Relaxed structures: MnCo2Ge

In MnCo2Ge, every Ge atom was replaced by Si, Ga or Sb. Each began in the structure of MnCo2Ge, and the atoms and the lattice relaxed within its symmetry.

MnCo2Si (Fm-3m), held on the lattice of MnCo2Ge, spin-polarized, relaxed in PBEsol (GPAW):
{"group": "Fm-3m", "cell": {"a": 5.668}, "sites": [["Co", "8c", 0.25, 0.25, 0.25], ["Mn", "4b", 0, 0, 0.5], ["Si", "4a", 0, 0, 0]]}
